Relaxed structures from a DFT study of C on Te's site in Bi2Te3 (R-3m)

They can include metastable forms and reference structures, such as a clean host or a free molecule. Learned potentials proposed many of the starting structures, and made any amorphous part.

A periodic cell (Bi20CTe29, charge -2), relaxed in r2SCAN+rVV10:
50
Lattice="-10.9873 3.8061 0 -2.1975 6.3435 -10.4599 -2.1975 -8.8809 -10.4599" pbc="T T T"
Bi -13.185 -0.043 -18.857
Bi -8.781 0.015 -18.868
Te -6.567 -1.319 -17.27
Te -13.298 2.505 -17.243
Te -11.066 -1.285 -17.138
Te -8.838 2.507 -17.112
Te -8.809 -2.47 -14.258
Te -4.388 -2.491 -14.301
Te -10.994 1.348 -14.267
Te -6.571 1.333 -14.282
Te -13.228 -2.521 -14.18
Te -13.184 5.267 -14.177
Bi -10.943 -3.728 -12.561
Bi -13.189 0.046 -12.554
Bi -4.329 0.071 -12.574
Bi -11.065 3.906 -12.564
Bi -6.562 -3.833 -12.534
Bi -8.753 0.05 -12.48
Bi -6.599 3.826 -12.502
Bi -13.159 8.237 -11.88
Te -8.812 -5.061 -10.481
Te -11.004 -1.254 -10.485
Te -6.616 -1.257 -10.482
Te -2.221 -1.26 -10.459
Te -4.42 2.5 -10.466
Te -4.435 -5.01 -10.447
Te -8.815 2.529 -10.432
Te -10.982 6.331 -10.424
Te -6.696 6.345 -10.449
C -2.694 6.334 -10.419
Bi -2.218 -6.98 -9.004
Bi -4.209 5.196 -8.789
Bi -8.798 -2.534 -8.454
Bi -2.194 1.249 -8.382
Bi -6.624 1.289 -8.376
Bi -8.793 4.987 -8.355
Bi -4.329 -2.565 -8.31
Bi -11.08 1.187 -8.345
Te -2.232 -3.96 -6.719
Te -6.552 3.797 -6.725
Te -2.263 3.804 -6.725
Te -8.858 -0.069 -6.645
Te -4.411 -0.022 -6.611
Te -11.043 3.742 -6.626
Te -6.589 -1.208 -3.817
Te -4.309 2.538 -3.72
Te -8.86 2.622 -3.709
Te -2.114 -1.218 -3.616
Bi -6.571 1.343 -2.11
Bi -1.982 1.109 -1.633

A periodic cell (Bi20CTe29), relaxed in r2SCAN+rVV10:
50
Lattice="-10.9873 3.8061 0 -2.1975 6.3435 -10.4599 -2.1975 -8.8809 -10.4599" pbc="T T T"
Bi -8.824 0.052 -18.873
Bi -13.142 -0.008 -18.754
Te -11.027 -1.244 -17.086
Te -6.652 -1.263 -17.047
Te -13.171 2.503 -17.011
Te -13.133 4.934 -14.355
Te -13.297 -2.347 -14.347
Te -4.422 -2.515 -14.219
Te -10.908 1.314 -14.216
Te -6.545 1.341 -14.211
Te -8.904 -2.502 -14.143
Bi -11.732 -4.265 -12.68
Bi -6.725 -3.806 -12.559
Bi -4.342 0.003 -12.565
Bi -10.959 3.836 -12.555
Bi -8.799 -0.071 -12.486
Bi -13.157 0.049 -12.488
Bi -6.488 3.851 -12.476
Bi -13.097 7.541 -12.322
Te -6.569 6.391 -10.457
Te -8.877 -5.085 -10.428
Te -4.349 -5.016 -10.357
Te -11.005 -1.301 -10.405
Te -6.553 -1.27 -10.383
Te -13.131 2.573 -10.435
Te -8.706 2.585 -10.417
Te -4.33 2.584 -10.407
Te -10.918 6.381 -10.404
Bi -10.931 1.201 -8.507
Bi -8.787 -2.583 -8.406
Bi -4.372 -2.484 -8.359
Bi -6.574 1.198 -8.423
Bi -2.128 1.279 -8.366
Bi -8.762 5.017 -8.392
Bi -4.434 5.081 -8.32
Bi -2.191 -6.268 -8.211
Te -8.76 -0.048 -6.675
Te -6.573 3.817 -6.663
Te -6.584 -3.813 -6.634
Te -2.145 -3.788 -6.577
Te -4.344 -0.018 -6.607
Te -10.928 3.77 -6.649
Te -2.256 3.778 -6.589
Te -8.733 2.385 -3.973
Te -6.478 -1.212 -3.782
Te -4.43 2.662 -3.838
Te -1.853 -1.039 -3.619
Bi -6.537 1.328 -2.086
C -0.57 -0.339 -1.847
Bi -2.169 1.414 -1.794

A periodic cell (Bi20CTe29, charge -1, atomic moments summing to 0.5 μB), relaxed in r2SCAN+rVV10:
50
Lattice="-10.9873 3.8061 0 -2.1975 6.3435 -10.4599 -2.1975 -8.8809 -10.4599" pbc="T T T"
Bi -8.862 0.039 -18.873
Bi -13.332 0.113 -18.837
Te -11.065 -1.232 -17.143
Te -6.65 -1.259 -17.023
Te -13.168 2.49 -16.991
Te -13.288 -2.337 -14.354
Te -13.135 4.935 -14.338
Te -4.424 -2.511 -14.198
Te -10.906 1.306 -14.206
Te -6.536 1.345 -14.201
Te -8.897 -2.505 -14.141
Bi -11.735 -4.256 -12.672
Bi -6.73 -3.796 -12.532
Bi -8.791 -0.082 -12.464
Bi -13.161 0.043 -12.478
Bi -4.341 0.015 -12.538
Bi -10.957 3.835 -12.542
Bi -6.492 3.846 -12.466
Bi -13.1 7.559 -12.308
Te -6.546 6.393 -10.456
Te -8.888 -5.084 -10.429
Te -4.338 -5.031 -10.35
Te -11.003 -1.316 -10.399
Te -6.56 -1.282 -10.386
Te -13.134 2.568 -10.421
Te -8.701 2.582 -10.425
Te -4.332 2.591 -10.4
Te -10.919 6.384 -10.403
Bi -10.955 1.172 -8.482
Bi -8.777 -2.574 -8.404
Bi -6.569 1.242 -8.41
Bi -2.117 1.285 -8.366
Bi -8.75 5.059 -8.376
Bi -2.185 -6.496 -8.286
Bi -4.339 -2.513 -8.329
Bi -4.302 5.178 -8.338
Te -8.761 -0.06 -6.671
Te -6.547 3.824 -6.709
Te -6.583 -3.825 -6.627
Te -2.15 -3.832 -6.615
Te -4.338 -0.008 -6.609
Te -10.926 3.78 -6.649
Te -2.249 3.79 -6.575
Te -8.734 2.39 -3.954
Te -6.481 -1.214 -3.777
Te -4.43 2.664 -3.831
Te -1.84 -1.045 -3.649
Bi -6.532 1.334 -2.083
C -0.577 -0.33 -1.885
Bi -2.166 1.411 -1.799

A periodic cell (Bi20CTe29, charge -2), relaxed in r2SCAN+rVV10:
50
Lattice="-10.9873 3.8061 0 -2.1975 6.3435 -10.4599 -2.1975 -8.8809 -10.4599" pbc="T T T"
Bi -13.154 0.012 -18.927
Bi -8.786 -0.028 -18.875
Te -11.028 -1.303 -17.117
Te -6.584 -1.34 -17.141
Te -13.251 2.473 -17.118
Te -13.199 -2.472 -14.303
Te -8.723 -2.43 -14.304
Te -6.605 1.244 -14.272
Te -11.054 1.352 -14.259
Te -13.159 5.042 -14.262
Te -8.734 5.113 -14.231
C -4.403 -2.506 -13.558
Bi -6.221 -3.558 -12.711
Bi -4.418 -0.423 -12.677
Bi -13.585 0.253 -12.682
Bi -10.958 -3.728 -12.558
Bi -8.865 0.026 -12.548
Bi -6.566 3.737 -12.513
Bi -10.977 3.827 -12.518
Bi -13.179 7.561 -12.517
Te -8.779 -5.073 -10.481
Te -11.033 -1.251 -10.457
Te -4.358 2.482 -10.453
Te -6.582 6.326 -10.47
Te -10.949 6.351 -10.464
Te -4.422 -5.117 -10.428
Te -6.66 -1.235 -10.39
Te -8.778 2.528 -10.429
Te -13.155 2.566 -10.383
Bi -4.371 5 -8.455
Bi -2.207 -6.377 -8.437
Bi -4.431 -2.561 -8.393
Bi -8.865 -2.535 -8.449
Bi -11 1.229 -8.402
Bi -6.59 1.247 -8.392
Bi -2.188 1.276 -8.389
Bi -8.774 5.06 -8.391
Te -2.232 -3.877 -6.653
Te -6.644 -3.844 -6.677
Te -8.796 -0.058 -6.644
Te -4.399 -0.052 -6.638
Te -10.99 3.749 -6.645
Te -6.587 3.791 -6.637
Te -2.197 3.834 -6.631
Te -4.291 2.628 -3.859
Te -2.166 -1.273 -3.797
Te -8.748 2.597 -3.792
Bi -2.171 1.293 -2.11
Bi -6.515 1.359 -2.06
Te -10.966 3.797 -0.05

A periodic cell (Bi20CTe29), relaxed in r2SCAN+rVV10:
50
Lattice="-10.9873 3.8061 0 -2.1975 6.3435 -10.4599 -2.1975 -8.8809 -10.4599" pbc="T T T"
Te -15.354 1.257 -20.912
Bi -8.788 0.022 -18.921
Bi -13.122 0.124 -18.734
Te -13.187 2.635 -17.158
Te -10.945 -1.31 -17.116
Te -6.604 -1.165 -17.053
Te -4.356 -4.409 -16.292
C -4.472 -3.303 -14.434
Te -8.754 -2.488 -14.351
Te -11.07 1.326 -14.363
Te -13.098 -2.644 -14.326
Te -6.592 1.351 -14.268
Te -13.175 5.146 -14.287
Bi -13.667 0.051 -13.095
Bi -6.263 -3.825 -13.047
Bi -8.872 0.007 -12.606
Bi -11.003 3.828 -12.552
Bi -10.931 -3.775 -12.473
Bi -4.435 0.168 -12.48
Bi -6.612 3.842 -12.521
Bi -13.111 7.646 -12.517
Te -4.393 2.468 -10.572
Te -4.412 -5.058 -10.509
Te -11.038 -1.198 -10.495
Te -6.609 -1.233 -10.506
Te -8.803 2.535 -10.487
Te -8.824 -5.118 -10.393
Te -2.215 -1.257 -10.416
Te -10.998 6.288 -10.446
Te -6.487 6.27 -10.391
Bi -2.207 -6.277 -8.53
Bi -8.838 -2.455 -8.474
Bi -2.174 1.023 -8.529
Bi -6.599 1.184 -8.491
Bi -4.489 -2.594 -8.443
Bi -10.971 1.223 -8.418
Bi -8.746 5.054 -8.398
Bi -4.268 5.178 -8
Te -6.663 -3.837 -6.702
Te -2.247 -3.845 -6.701
Te -4.423 -0.086 -6.706
Te -8.797 -0.017 -6.655
Te -11.012 3.735 -6.686
Te -6.586 3.756 -6.622
Te -2.152 -1.255 -3.802
Te -6.59 -1.228 -3.813
Te -4.422 2.376 -3.818
Te -8.701 2.585 -3.741
Bi -6.574 1.224 -1.967
Bi -2.148 1.207 -2.033

A periodic cell (Bi20CTe29, charge +2), relaxed in r2SCAN+rVV10:
50
Lattice="-10.9873 3.8061 0 -2.1975 6.3435 -10.4599 -2.1975 -8.8809 -10.4599" pbc="T T T"
Bi -8.862 -0.085 -18.971
Bi -13.375 -0.126 -18.887
Te -11.108 -1.399 -17.222
Te -13.364 2.506 -17.202
Te -6.711 -1.301 -17.124
Te -11.013 1.254 -15.285
Te -13.201 -2.342 -14.288
Te -8.898 5.005 -14.289
Te -8.934 -2.453 -14.245
Te -6.66 1.29 -14.216
Te -13.249 5.005 -14.226
C -10.945 1.354 -13.22
Bi -11.134 -3.808 -12.61
Bi -6.673 3.839 -12.573
Bi -13.236 7.612 -12.595
Bi -12.888 0.176 -12.491
Bi -6.906 -3.908 -12.42
Bi -8.947 0.096 -12.436
Bi -4.474 0.202 -12.352
Bi -11.016 3.63 -12.414
Te -8.901 -5.098 -10.564
Te -4.483 -5.042 -10.508
Te -4.461 2.496 -10.505
Te -11.074 6.325 -10.469
Te -6.657 6.333 -10.514
Te -2.32 6.309 -10.508
Te -11.105 -1.273 -10.428
Te -6.727 -1.235 -10.406
Te -8.848 2.513 -10.415
Te -2.262 -1.186 -10.342
Bi -2.362 -6.355 -8.491
Bi -8.87 5.005 -8.458
Bi -4.363 -2.538 -8.403
Bi -8.868 -2.504 -8.339
Bi -6.673 1.215 -8.344
Bi -11.062 1.263 -8.316
Bi -2.265 1.263 -8.3
Bi -4.514 5.108 -8.339
Te -6.629 -3.87 -6.691
Te -2.3 -3.893 -6.623
Te -8.89 -0.057 -6.577
Te -4.489 -0.075 -6.607
Te -11.067 3.792 -6.606
Te -6.702 3.785 -6.635
Te -2.347 3.835 -6.56
Te -8.858 2.559 -3.86
Te -2.26 -1.209 -3.831
Te -4.504 2.593 -3.81
Bi -6.723 1.181 -2.108
Bi -2.251 1.338 -2.089

A periodic cell (Bi20CTe29, charge +2, atomic moments summing to 1.3 μB), relaxed in r2SCAN+rVV10:
50
Lattice="-10.9873 3.8061 0 -2.1975 6.3435 -10.4599 -2.1975 -8.8809 -10.4599" pbc="T T T"
Bi -8.859 -0.065 -18.985
Bi -13.387 -0.104 -18.887
Te -13.37 2.537 -17.257
Te -11.115 -1.388 -17.222
Te -6.719 -1.282 -17.119
Te -11.118 1.112 -15.245
Te -13.235 -2.366 -14.271
Te -8.937 -2.433 -14.253
Te -8.891 5.012 -14.296
Te -6.668 1.312 -14.215
Te -13.235 5.001 -14.232
C -10.931 1.295 -13.177
Bi -11.147 -3.816 -12.629
Bi -6.665 3.857 -12.581
Bi -13.228 7.61 -12.597
Bi -6.912 -3.908 -12.425
Bi -12.849 0.14 -12.394
Bi -8.927 0.109 -12.433
Bi -11.006 3.609 -12.429
Bi -4.465 0.231 -12.331
Te -8.911 -5.092 -10.566
Te -4.528 -5.055 -10.516
Te -4.452 2.527 -10.5
Te -11.067 6.315 -10.482
Te -6.673 6.342 -10.499
Te -2.315 6.31 -10.511
Te -11.113 -1.286 -10.447
Te -6.667 -1.237 -10.399
Te -2.251 -1.166 -10.367
Te -8.829 2.52 -10.398
Bi -2.369 -6.335 -8.498
Bi -8.874 4.99 -8.463
Bi -4.412 -2.537 -8.409
Bi -8.793 -2.515 -8.322
Bi -6.66 1.21 -8.336
Bi -11.073 1.268 -8.317
Bi -2.267 1.263 -8.304
Bi -4.519 5.127 -8.334
Te -6.609 -3.843 -6.717
Te -2.306 -3.886 -6.635
Te -8.883 -0.054 -6.585
Te -4.475 -0.073 -6.603
Te -11.072 3.781 -6.609
Te -6.702 3.786 -6.638
Te -2.35 3.84 -6.569
Te -8.853 2.559 -3.871
Te -2.249 -1.214 -3.839
Te -4.507 2.593 -3.806
Bi -6.726 1.182 -2.107
Bi -2.262 1.335 -2.087

A periodic cell (Bi20CTe29, charge +4), relaxed in r2SCAN+rVV10:
50
Lattice="-10.9873 3.8061 0 -2.1975 6.3435 -10.4599 -2.1975 -8.8809 -10.4599" pbc="T T T"
Bi -8.882 -0.1 -18.955
Bi -13.395 -0.089 -18.871
Te -11.113 -1.386 -17.163
Te -13.354 2.512 -17.208
Te -6.709 -1.281 -17.114
Te -11.055 1.161 -15.31
Te -8.911 -2.464 -14.268
Te -13.242 -2.362 -14.262
Te -13.245 5.023 -14.257
Te -8.904 5.028 -14.286
Te -6.666 1.317 -14.214
C -10.974 1.297 -13.3
Bi -11.147 -3.846 -12.612
Bi -6.673 3.856 -12.58
Bi -13.236 7.62 -12.616
Bi -11.02 3.685 -12.462
Bi -6.911 -3.918 -12.449
Bi -8.866 0.024 -12.448
Bi -12.908 0.042 -12.324
Bi -4.458 0.246 -12.334
Te -8.897 -5.083 -10.57
Te -4.501 -5.046 -10.464
Te -11.085 -1.292 -10.46
Te -4.452 2.534 -10.504
Te -11.084 6.289 -10.508
Te -2.289 6.299 -10.486
Te -6.689 6.354 -10.472
Te -6.712 -1.222 -10.441
Te -2.252 -1.177 -10.379
Te -8.848 2.538 -10.425
Bi -2.4 -6.342 -8.51
Bi -8.885 4.938 -8.452
Bi -4.336 -2.499 -8.412
Bi -6.656 1.235 -8.354
Bi -8.77 -2.507 -8.284
Bi -11.062 1.272 -8.31
Bi -2.271 1.291 -8.286
Bi -4.529 5.124 -8.334
Te -6.597 -3.828 -6.675
Te -2.3 -3.881 -6.645
Te -8.877 -0.037 -6.586
Te -4.489 -0.048 -6.61
Te -11.086 3.774 -6.595
Te -6.705 3.782 -6.638
Te -2.353 3.846 -6.567
Te -2.262 -1.194 -3.854
Te -8.852 2.561 -3.879
Te -4.504 2.571 -3.797
Bi -6.736 1.206 -2.094
Bi -2.284 1.303 -2.088

A periodic cell (Bi20CTe29, charge -1, atomic moments summing to 0.5 μB), relaxed in r2SCAN+rVV10:
50
Lattice="-10.9873 3.8061 0 -2.1975 6.3435 -10.4599 -2.1975 -8.8809 -10.4599" pbc="T T T"
Bi -13.157 -0.003 -18.927
Bi -8.787 -0.031 -18.865
Te -11.015 -1.307 -17.12
Te -6.577 -1.343 -17.141
Te -13.239 2.473 -17.14
Te -8.829 2.484 -17.115
Te -13.207 -2.457 -14.292
Te -8.722 -2.452 -14.301
Te -6.573 1.233 -14.27
Te -11.041 1.339 -14.289
Te -13.172 5.039 -14.277
Te -8.748 5.108 -14.24
C -4.399 -2.513 -13.34
Bi -6.326 -3.618 -12.628
Bi -4.404 -0.294 -12.608
Bi -13.465 0.184 -12.639
Bi -10.962 -3.746 -12.546
Bi -8.851 0.017 -12.548
Bi -10.975 3.824 -12.526
Bi -6.57 3.754 -12.515
Bi -13.187 7.575 -12.521
Te -8.787 -5.081 -10.479
Te -4.361 2.49 -10.459
Te -10.964 6.34 -10.476
Te -6.593 6.327 -10.477
Te -4.412 -5.092 -10.438
Te -11.007 -1.255 -10.446
Te -2.184 -1.251 -10.402
Te -6.638 -1.236 -10.416
Te -8.78 2.53 -10.443
Bi -4.379 5.015 -8.451
Bi -2.201 -6.371 -8.443
Bi -4.419 -2.557 -8.378
Bi -8.839 -2.533 -8.418
Bi -10.993 1.23 -8.403
Bi -6.579 1.262 -8.397
Bi -2.189 1.278 -8.388
Bi -8.786 5.053 -8.398
Te -2.225 -3.874 -6.658
Te -8.799 -0.048 -6.646
Te -4.404 -0.045 -6.638
Te -11 3.756 -6.646
Te -6.599 3.782 -6.648
Te -2.205 3.838 -6.637
Te -2.173 -1.251 -3.801
Te -8.764 2.596 -3.798
Te -4.312 2.643 -3.835
Bi -2.187 1.29 -2.089
Bi -6.54 1.352 -2.052
Te -10.97 3.793 -0.046

A periodic cell (Bi20CTe29, charge +1, atomic moments summing to 0.5 μB), relaxed in r2SCAN+rVV10:
50
Lattice="-10.9873 3.8061 0 -2.1975 6.3435 -10.4599 -2.1975 -8.8809 -10.4599" pbc="T T T"
Bi -8.766 0.036 -18.894
Bi -13.064 0.114 -18.809
Te -13.174 2.622 -17.181
Te -10.933 -1.312 -17.13
Te -6.594 -1.17 -17.052
Te -4.361 -4.452 -16.38
C -4.464 -3.647 -14.417
Te -8.758 -2.483 -14.358
Te -11.056 1.322 -14.376
Te -13.111 -2.646 -14.345
Te -6.58 1.366 -14.26
Te -13.181 5.145 -14.283
Bi -13.571 -0.036 -13.056
Bi -6.339 -3.863 -13.008
Bi -8.853 0.015 -12.598
Bi -11.008 3.819 -12.558
Bi -10.932 -3.77 -12.469
Bi -6.637 3.858 -12.528
Bi -13.12 7.649 -12.533
Bi -4.439 0.274 -12.388
Te -4.409 -5.053 -10.532
Te -11.031 -1.198 -10.499
Te -6.593 -1.233 -10.517
Te -8.805 2.531 -10.49
Te -4.401 2.545 -10.534
Te -10.999 6.282 -10.46
Te -13.158 10.132 -10.457
Te -8.815 -5.114 -10.397
Te -2.203 -1.254 -10.405
Te -6.48 6.276 -10.365
Bi -2.19 -6.288 -8.531
Bi -8.819 -2.445 -8.456
Bi -2.177 1.015 -8.538
Bi -6.617 1.181 -8.479
Bi -4.475 -2.598 -8.421
Bi -10.974 1.215 -8.408
Bi -8.77 5.043 -8.4
Bi -4.355 5.197 -8.07
Te -2.243 -3.856 -6.689
Te -6.657 -3.831 -6.677
Te -4.424 -0.084 -6.703
Te -11.018 3.734 -6.679
Te -8.801 -0.017 -6.638
Te -6.601 3.747 -6.634
Te -6.6 -1.231 -3.838
Te -2.16 -1.245 -3.805
Te -4.42 2.379 -3.823
Te -8.708 2.597 -3.755
Bi -6.614 1.218 -2.017
Bi -2.163 1.194 -2.009

A periodic cell (Bi20CTe29, charge +3, atomic moments summing to 0.6 μB), relaxed in r2SCAN+rVV10:
50
Lattice="-10.9873 3.8061 0 -2.1975 6.3435 -10.4599 -2.1975 -8.8809 -10.4599" pbc="T T T"
Bi -8.878 -0.102 -18.971
Bi -13.398 -0.106 -18.889
Te -11.125 -1.386 -17.205
Te -13.378 2.509 -17.22
Te -6.715 -1.293 -17.122
Te -11.008 1.221 -15.29
Te -8.929 -2.447 -14.256
Te -13.224 -2.343 -14.274
Te -8.904 5.014 -14.289
Te -6.661 1.303 -14.215
Te -13.247 5.006 -14.239
C -10.95 1.32 -13.253
Bi -11.143 -3.833 -12.619
Bi -6.673 3.849 -12.583
Bi -13.237 7.615 -12.611
Bi -6.918 -3.906 -12.431
Bi -12.864 0.077 -12.364
Bi -8.899 0.068 -12.43
Bi -11.016 3.646 -12.436
Bi -4.468 0.229 -12.338
Te -8.905 -5.092 -10.565
Te -4.509 -5.043 -10.49
Te -4.458 2.52 -10.505
Te -11.079 6.315 -10.488
Te -6.677 6.346 -10.494
Te -2.315 6.308 -10.508
Te -11.083 -1.295 -10.444
Te -6.716 -1.235 -10.418
Te -2.261 -1.182 -10.361
Te -8.841 2.521 -10.418
Bi -2.38 -6.351 -8.5
Bi -8.892 4.989 -8.455
Bi -4.343 -2.515 -8.413
Bi -8.799 -2.524 -8.286
Bi -6.663 1.225 -8.35
Bi -11.054 1.272 -8.314
Bi -2.268 1.28 -8.296
Bi -4.525 5.114 -8.335
Te -6.594 -3.854 -6.678
Te -2.293 -3.883 -6.64
Te -4.483 -0.061 -6.612
Te -8.88 -0.049 -6.582
Te -11.079 3.783 -6.602
Te -6.71 3.786 -6.644
Te -2.356 3.838 -6.567
Te -8.856 2.557 -3.875
Te -2.261 -1.199 -3.843
Te -4.51 2.588 -3.804
Bi -6.73 1.192 -2.105
Bi -2.274 1.33 -2.086

A periodic cell (Bi20CTe29, charge +4), relaxed in r2SCAN+rVV10:
50
Lattice="-10.9873 3.8061 0 -2.1975 6.3435 -10.4599 -2.1975 -8.8809 -10.4599" pbc="T T T"
Bi -13.265 -0.029 -18.922
Bi -8.84 -0.019 -18.914
Te -11.053 -1.304 -17.193
Te -6.598 -1.274 -17.18
Te -13.244 2.506 -17.165
Te -8.736 2.447 -17.052
Te -8.849 -2.425 -14.443
Te -13.178 -2.444 -14.335
Te -6.443 1.337 -14.287
Te -8.787 5.053 -14.303
Te -10.899 1.282 -14.244
Te -13.084 5.079 -14.248
Bi -7.047 -4.115 -12.837
Bi -11.063 -3.819 -12.657
Bi -8.662 0.069 -12.592
Bi -6.569 3.843 -12.561
Bi -13.106 7.661 -12.588
Bi -10.928 3.783 -12.477
Bi -12.979 -0.051 -12.41
Bi -4.253 0.216 -12.408
C -5.365 -3.05 -11.625
Te -8.829 -5.061 -10.574
Te -10.97 -1.245 -10.593
Te -4.567 -4.72 -10.521
Te -6.406 -1.516 -10.519
Te -8.681 2.476 -10.479
Te -4.337 2.495 -10.55
Te -10.961 6.365 -10.518
Te -6.57 6.385 -10.528
Te -13.138 2.546 -10.411
Bi -8.779 5.097 -8.507
Bi -2.101 -6.316 -8.393
Bi -10.902 1.297 -8.42
Bi -2.133 1.25 -8.367
Bi -4.386 5.175 -8.444
Bi -8.635 -2.596 -8.288
Bi -6.521 1.314 -8.291
Bi -4.254 -2.503 -8.168
Te -8.733 -0.054 -6.658
Te -10.928 3.781 -6.686
Te -6.597 3.815 -6.711
Te -2.218 3.854 -6.67
Te -2.086 -3.859 -6.601
Te -4.33 0.058 -6.488
Te -4.387 2.401 -4.101
Te -2.13 -1.223 -3.873
Te -8.765 2.559 -3.911
Bi -6.638 1.193 -2.153
Bi -2.182 1.239 -2.204
Te -11.005 3.859 -0.112

A periodic cell (Bi20CTe29, charge +3, atomic moments summing to 0.5 μB), relaxed in r2SCAN+rVV10:
50
Lattice="-10.9873 3.8061 0 -2.1975 6.3435 -10.4599 -2.1975 -8.8809 -10.4599" pbc="T T T"
Bi -8.959 0.077 -18.986
Bi -13.118 0.18 -18.927
Te -11.038 -1.243 -17.143
Te -13.113 2.562 -17.082
Te -8.768 2.446 -17
Te -6.38 -1.525 -16.889
C -5.518 -3.187 -15.835
Te -8.872 -2.37 -14.374
Te -13.156 -2.4 -14.207
Te -6.5 1.364 -14.19
Te -13.147 5.122 -14.201
Te -10.945 1.31 -14.14
Bi -6.241 -3.567 -13.693
Bi -10.999 -3.783 -12.573
Bi -6.61 3.893 -12.51
Bi -13.139 7.67 -12.512
Bi -8.683 0.087 -12.434
Bi -10.953 3.871 -12.444
Bi -13.011 -0.071 -12.293
Bi -4.393 0.238 -12.302
Te -13.181 -5.031 -10.485
Te -4.368 2.541 -10.462
Te -4.372 -5.051 -10.374
Te -8.719 -5.003 -10.403
Te -6.531 -1.278 -10.424
Te -10.984 -1.212 -10.444
Te -8.762 2.536 -10.408
Te -10.998 6.376 -10.424
Te -6.589 6.37 -10.403
Te -2.164 -1.159 -10.255
Bi -4.52 5.105 -8.482
Bi -2.13 -6.304 -8.394
Bi -2.208 1.111 -8.36
Bi -6.601 1.153 -8.393
Bi -8.826 5.086 -8.352
Bi -4.403 -2.619 -8.335
Bi -10.939 1.288 -8.268
Bi -8.651 -2.495 -8.157
Te -6.6 3.785 -6.685
Te -2.192 -3.859 -6.578
Te -4.401 -0.08 -6.592
Te -10.994 3.796 -6.563
Te -8.767 0.013 -6.501
Te -2.255 4.189 -6.39
Te -4.425 2.48 -3.901
Te -6.582 -1.196 -3.778
Te -2.161 -1.165 -3.765
Te -8.748 2.624 -3.805
Bi -6.661 1.313 -2.028
Bi -2.217 1.338 -2.027

A periodic cell (Bi20CTe29, charge +3, atomic moments summing to 0.5 μB), relaxed in r2SCAN+rVV10:
50
Lattice="-10.9873 3.8061 0 -2.1975 6.3435 -10.4599 -2.1975 -8.8809 -10.4599" pbc="T T T"
Bi -8.843 -0.123 -18.856
Bi -13.323 -0.328 -18.804
Te -11.063 -1.39 -17.079
Te -6.655 -1.403 -17.147
Te -8.813 2.446 -17.107
Te -13.403 2.586 -16.843
C -14.027 3.499 -15.037
Te -12.944 5.2 -14.433
Te -13.234 -2.497 -14.291
Te -8.782 -2.536 -14.254
Te -6.596 1.316 -14.328
Te -8.766 5.038 -14.278
Te -10.983 1.253 -14.245
Bi -4.247 -0.031 -13.012
Bi -11.046 -3.852 -12.655
Bi -8.732 -0.042 -12.522
Bi -10.887 3.676 -12.535
Bi -6.572 3.789 -12.515
Bi -13.273 7.843 -12.35
Bi -6.839 -3.988 -12.344
Bi -13.06 -0.132 -12.341
Te -4.378 2.384 -10.559
Te -8.882 -5.118 -10.536
Te -11.05 -1.32 -10.547
Te -2.245 -1.29 -10.487
Te -8.79 2.514 -10.472
Te -6.642 6.302 -10.467
Te -4.446 -5.137 -10.435
Te -6.651 -1.308 -10.42
Te -11.02 6.384 -10.345
Bi -11.03 1.267 -8.479
Bi -4.476 4.934 -8.458
Bi -4.426 -2.576 -8.442
Bi -2.263 1.128 -8.383
Bi -6.542 1.263 -8.4
Bi -8.805 4.982 -8.368
Bi -2.316 -6.307 -8.303
Bi -8.679 -2.507 -8.272
Te -2.257 -3.836 -6.661
Te -8.779 -0.002 -6.699
Te -11.048 3.683 -6.652
Te -4.444 -0.107 -6.642
Te -6.632 3.732 -6.616
Te -2.338 3.666 -6.6
Te -2.196 -1.231 -3.801
Te -8.829 2.506 -3.84
Te -4.465 2.538 -3.802
Bi -6.649 1.203 -2.091
Bi -2.268 1.281 -2.074
Te -0.036 -0.019 -0.039

A periodic cell (Bi20CTe29, charge +2, atomic moments summing to 1.3 μB), relaxed in r2SCAN+rVV10:
50
Lattice="-10.9873 3.8061 0 -2.1975 6.3435 -10.4599 -2.1975 -8.8809 -10.4599" pbc="T T T"
Bi -13.199 -0.206 -19.162
Bi -8.944 -0.041 -18.915
Te -11.105 -1.328 -17.185
Te -6.649 -1.313 -17.246
Te -3.932 -2.363 -15.569
Te -8.722 -2.448 -14.366
Te -13.179 5 -14.355
Te -13.232 -2.44 -14.313
Te -6.578 1.242 -14.312
Te -11.09 1.293 -14.326
C -4.37 -2.476 -13.511
Bi -6.377 -3.584 -12.778
Bi -10.998 -3.764 -12.623
Bi -4.347 -0.166 -12.598
Bi -8.852 0.053 -12.615
Bi -10.976 3.751 -12.641
Bi -13.218 7.62 -12.616
Bi -13.435 0.124 -12.549
Bi -6.6 3.761 -12.55
Te -8.819 -5.1 -10.56
Te -11.047 -1.236 -10.546
Te -4.396 2.446 -10.52
Te -8.802 2.521 -10.482
Te -11.012 6.344 -10.463
Te -6.628 6.32 -10.518
Te -4.436 -5.112 -10.417
Te -2.22 -1.261 -10.439
Te -6.636 -1.244 -10.416
Bi -2.355 -6.246 -8.651
Bi -8.66 -2.432 -8.599
Bi -4.436 5.027 -8.525
Bi -10.984 1.227 -8.425
Bi -2.246 1.158 -8.395
Bi -6.578 1.332 -8.401
Bi -8.789 5.004 -8.412
Bi -4.405 -2.525 -8.326
Te -6.671 -3.851 -6.709
Te -2.23 -3.899 -6.696
Te -8.805 -0.079 -6.708
Te -11.018 3.725 -6.662
Te -6.602 3.801 -6.654
Te -2.242 3.771 -6.731
Te -4.447 -0.035 -6.621
Te -2.21 -1.265 -3.877
Te -8.783 2.574 -3.876
Te -4.331 2.663 -3.896
Te -6.579 -1.258 -3.841
Bi -2.217 1.244 -2.169
Bi -6.55 1.345 -2.138
Te -11.001 3.775 -0.129
